Relaxed structures: LaY2Al9

One point defect at a time was put into LaY2Al9: Al vacancy (site 1 of 3); Y-on-Al antisite (site 1 of 3); Al vacancy (site 3 of 3). The perfect cell has 36 atoms. Its lattice was held, and the atoms relaxed.

LaY2Al9 (C2/m), relaxed in r2SCAN (VASP):
{"group": "C2/m", "cell": {"a": 9.714, "b": 5.608, "c": 9.347, "beta": 110.27}, "sites": [["Al", "2d", 0, 0.5, 0.5], ["Al", "4i", 0.0875, 0.5, 0.252], ["Al", "4i", 0.1646, 0.5, 0.9931], ["Al", "8j", 0.1675, 0.2447, 0.7478], ["La", "2a", 0, 0, 0], ["Y", "4i", 0.1413, 0, 0.4243]]}

LaY2Al9 (C2/m), relaxed in PBEsol (VASP):
{"group": "C2/m", "cell": {"a": 9.665, "b": 5.58, "c": 9.32, "beta": 110.22}, "sites": [["Al", "2d", 0, 0.5, 0.5], ["Al", "4i", 0.0881, 0.5, 0.2533], ["Al", "4i", 0.1646, 0.5, 0.9933], ["Al", "8j", 0.1672, 0.2445, 0.7466], ["La", "2a", 0, 0, 0], ["Y", "4i", 0.1413, 0, 0.4241]]}

A neutral Al vacancy (site 1 of 3) in LaY2Al9 (C2/m), 36-atom cell, relaxed in r2SCAN (VASP):
{"group": "C2/m", "cell": {"a": 9.714, "b": 16.825, "c": 9.347, "beta": 110.27}, "sites": [["Al", "4h", 0, 0.1664, 0.5], ["Al", "4i", 0.0873, 0.5, 0.2635], ["Al", "4i", 0.159, 0.5, 0.9936], ["Al", "8j", 0.0865, 0.1657, 0.25], ["Al", "8j", 0.1614, 0.417, 0.7384], ["Al", "8j", 0.1677, 0.2517, 0.7499], ["Al", "8j", 0.1687, 0.1636, 0.9963], ["Al", "8j", 0.1692, 0.0813, 0.7475], ["La", "2a", 0, 0, 0], ["La", "4g", 0, 0.3306, 0], ["Y", "4i", 0.1379, 0, 0.4228], ["Y", "8j", 0.1418, 0.3306, 0.4216]]}

A neutral Al vacancy (site 1 of 3) in LaY2Al9 (C2/m), 36-atom cell, relaxed in PBEsol (VASP):
{"group": "C2/m", "cell": {"a": 9.665, "b": 16.741, "c": 9.32, "beta": 110.22}, "sites": [["Al", "4h", 0, 0.1664, 0.5], ["Al", "4i", 0.0882, 0.5, 0.2691], ["Al", "4i", 0.1577, 0.5, 0.9923], ["Al", "8j", 0.087, 0.1654, 0.2509], ["Al", "8j", 0.1594, 0.4174, 0.7326], ["Al", "8j", 0.1671, 0.252, 0.7489], ["Al", "8j", 0.1695, 0.163, 0.997], ["Al", "8j", 0.1699, 0.0812, 0.7468], ["La", "2a", 0, 0, 0], ["La", "4g", 0, 0.3302, 0], ["Y", "4i", 0.1369, 0, 0.4226], ["Y", "8j", 0.1421, 0.3303, 0.4215]]}

A neutral Y-on-Al antisite (site 1 of 3) in LaY2Al9 (C2/m), 36-atom cell, relaxed in r2SCAN (VASP):
{"group": "C2/m", "cell": {"a": 9.714, "b": 16.825, "c": 9.347, "beta": 110.27}, "sites": [["Al", "4h", 0, 0.1667, 0.5], ["Al", "4i", 0.0907, 0.5, 0.2439], ["Al", "4i", 0.1661, 0.5, 0.9993], ["Al", "8j", 0.0844, 0.1673, 0.249], ["Al", "8j", 0.1654, 0.1672, 0.9957], ["Al", "8j", 0.1658, 0.0821, 0.7483], ["Al", "8j", 0.1687, 0.2504, 0.7504], ["Al", "8j", 0.174, 0.4119, 0.7582], ["La", "2a", 0, 0, 0], ["La", "4g", 0, 0.3326, 0], ["Y", "2d", 0, 0.5, 0.5], ["Y", "4i", 0.1351, 0, 0.4199], ["Y", "8j", 0.1425, 0.3298, 0.4199]]}

A neutral Y-on-Al antisite (site 1 of 3) in LaY2Al9 (C2/m), 36-atom cell, relaxed in PBEsol (VASP):
{"group": "C2/m", "cell": {"a": 9.665, "b": 16.741, "c": 9.32, "beta": 110.22}, "sites": [["Al", "4h", 0, 0.1667, 0.5], ["Al", "4i", 0.0899, 0.5, 0.2449], ["Al", "4i", 0.1666, 0.5, 0], ["Al", "8j", 0.0853, 0.1672, 0.2504], ["Al", "8j", 0.1652, 0.1672, 0.9954], ["Al", "8j", 0.1657, 0.082, 0.7469], ["Al", "8j", 0.1684, 0.2506, 0.7491], ["Al", "8j", 0.1731, 0.4124, 0.7571], ["La", "2a", 0, 0, 0], ["La", "4g", 0, 0.3328, 0], ["Y", "2d", 0, 0.5, 0.5], ["Y", "4i", 0.1358, 0, 0.4197], ["Y", "8j", 0.1421, 0.3302, 0.42]]}

A neutral Al vacancy (site 3 of 3) in LaY2Al9 (C2/m), 36-atom cell, relaxed in r2SCAN (VASP):
35
Lattice="2.8042 -1.619 -8.7684 0 -9.7139 0 -8.4125 4.857 0" pbc="T T T"
La 2.792 -1.612 -8.756
La 0.051 -6.41 -8.729
Al -5.613 -3.252 -8.704
Al 0.01 -3.227 -8.704
La -2.836 -1.696 -8.729
Al 1.342 -8.921 -6.587
Al -2.797 -6.475 -6.571
Al -4.179 -4.076 -6.557
Al 1.441 -4.057 -6.557
Al -0.015 -1.558 -6.587
Al -4.203 0.802 -6.571
Al -1.431 -4.071 -6.548
Al -5.603 -1.582 -6.548
Al -1.397 0.807 -6.5
Y -5.619 3.244 -5.087
Y -0.003 -6.47 -5.036
Y -2.811 -1.62 -5.036
Al -5.615 -3.247 -4.38
Al 0.005 -3.227 -4.38
Al -2.881 1.663 -4.316
Y -2.79 -4.85 -3.717
Y -5.608 -0.016 -3.717
Y 0.005 -0.003 -3.716
Al -1.397 -7.265 -2.193
Al -5.563 -4.946 -2.221
Al 0.015 -4.887 -2.197
Al -7.046 -2.446 -2.203
Al -4.172 -2.426 -2.197
Al -1.405 -2.389 -2.203
Al -2.819 -0.015 -2.193
Al -6.91 2.434 -2.221
Al -3.005 1.735 -0.175
Al -5.612 -3.29 -0.063
Al -8.369 1.648 -0.063
Al -5.48 3.164 -0.034

A neutral Al vacancy (site 3 of 3) in LaY2Al9 (C2/m), 36-atom cell, relaxed in PBEsol (VASP):
35
Lattice="2.7901 -1.6109 -8.7452 0 -9.6652 0 -8.3703 4.8326 0" pbc="T T T"
La 0.053 -6.375 -8.708
Al -5.591 -3.235 -8.685
Al 0.006 -3.206 -8.685
La -2.823 -1.691 -8.708
La 2.775 -1.602 -8.733
Al 1.332 -8.876 -6.562
Al -0.018 -1.548 -6.562
Al -2.784 -6.439 -6.54
Al -4.157 -4.056 -6.533
Al -1.426 -4.049 -6.522
Al 1.434 -4.037 -6.533
Al -5.576 -1.573 -6.522
Al -4.186 0.798 -6.54
Al -1.393 0.804 -6.458
Y -5.593 3.229 -5.077
Y -0.004 -6.438 -5.025
Y -2.797 -1.61 -5.025
Al -5.588 -3.236 -4.369
Al 0.009 -3.208 -4.369
Al -2.897 1.672 -4.289
Y -2.769 -4.819 -3.71
Y -5.581 -0.025 -3.71
Y 0.008 -0.004 -3.699
Al -1.399 -7.221 -2.197
Al -5.506 -4.942 -2.231
Al 0.018 -4.866 -2.204
Al -7.014 -2.441 -2.205
Al -4.147 -2.415 -2.204
Al -1.392 -2.371 -2.205
Al -2.816 -0.01 -2.197
Al -6.843 2.406 -2.231
Al -2.998 1.731 -0.174
Al -5.582 -3.284 -0.065
Al -8.318 1.643 -0.065
Al -5.456 3.15 -0.029
